Relaxed structures: HfGeSi4N8

One point defect at a time was put into HfGeSi4N8: Si vacancy; Si interstitial; Ge interstitial. The perfect cell has 28 atoms. Its lattice was held, and the atoms relaxed.

A neutral Si vacancy in HfGeSi4N8 (I-4), 28-atom cell, spin-polarized, relaxed in PBEsol (Quantum ESPRESSO):
27
Lattice="0 0 6.5944 -6.7477 0 0 0 -6.7477 0" pbc="T T T"
N -1.615 -3.089 0.605
Si -3.992 -5.1 0.848
N -4.716 -3.57 0.767
Si -2.592 -1.698 0.916
N -5.143 -6.497 0.969
N -1.537 -0.273 1.067
Hf -6.536 -3.408 1.551
N -3.087 -5.046 2.345
N -3.598 -1.697 2.393
Si -1.671 -6.034 2.496
Si -5.106 -0.731 2.466
N -0.347 -5.011 2.673
N -6.51 -1.722 2.697
Ge -3.427 -3.397 3.261
N -5.14 -3.685 3.723
N -5.186 -6.521 3.921
N -1.71 -0.264 3.899
Si -6.095 -5.057 4.07
Si -0.762 -1.669 4.147
N -1.88 -3.072 4.337
Hf -3.441 -0.108 4.916
N -0.215 -5.042 5.649
N -6.648 -1.557 5.658
Si -1.729 -4.078 5.78
N -3.072 -5.161 5.974
N -3.634 -1.629 6.166
Ge -0.035 -6.709 6.563

A neutral Si interstitial in HfGeSi4N8 (I-4), 28-atom cell, relaxed in PBEsol (Quantum ESPRESSO):
29
Lattice="0 0 6.5944 -6.7477 0 0 0 -6.7477 0" pbc="T T T"
N -4.709 -3.538 0.54
N -1.871 -3.166 0.797
Si -2.749 -1.64 0.846
Si -4.068 -5.136 0.862
N -1.486 -0.429 1
N -5.498 -6.169 1.069
Hf -6.596 -3.783 1.244
N -3.167 -5.562 2.349
N -3.879 -1.465 2.275
Si -5.324 -0.504 2.437
Si -1.615 -6.313 2.46
N -6.349 -1.943 2.666
N -0.688 -4.878 2.837
Si -4.718 -3.028 2.8
Ge -2.477 -3.793 2.894
N -5.393 -6.368 3.91
N -1.554 -0.445 3.917
Si -6.225 -4.886 4.172
Si -0.585 -1.826 4.188
N -5.116 -3.549 4.436
N -1.644 -3.138 4.524
Hf -3.448 -6.688 4.588
N -6.431 -1.647 5.706
N -0.32 -5.046 5.789
Si -4.917 -2.527 5.782
Si -1.847 -4.121 5.892
N -3.114 -5.275 6
N -3.634 -1.417 5.966
Ge -0.076 -0.024 6.491

A neutral Ge interstitial in HfGeSi4N8 (I-4), 28-atom cell, relaxed in PBEsol (Quantum ESPRESSO):
29
Lattice="0 0 6.5944 -6.7477 0 0 0 -6.7477 0" pbc="T T T"
N -4.723 -3.595 0.475
Si -4.069 -5.176 0.821
N -1.893 -3.181 0.789
Si -2.767 -1.639 0.824
N -1.51 -0.436 0.976
N -5.487 -6.204 1.059
Hf -6.585 -3.714 1.237
N -3.143 -5.544 2.322
N -3.851 -1.416 2.257
Si -1.613 -6.341 2.445
Si -5.345 -0.546 2.424
N -6.447 -1.911 2.62
N -0.65 -4.896 2.799
Ge -4.608 -3.171 2.799
Ge -2.36 -3.819 2.863
N -5.407 -6.392 3.893
N -1.548 -0.429 3.928
Si -6.274 -4.944 4.217
Si -0.582 -1.826 4.181
N -5.217 -3.603 4.487
N -1.62 -3.158 4.523
Hf -3.46 -6.722 4.555
N -6.443 -1.653 5.717
N -0.353 -5.079 5.804
Si -4.937 -2.547 5.765
Si -1.864 -4.144 5.885
N -3.639 -1.454 5.93
N -3.12 -5.307 5.962
Ge -0.083 -0.038 6.506
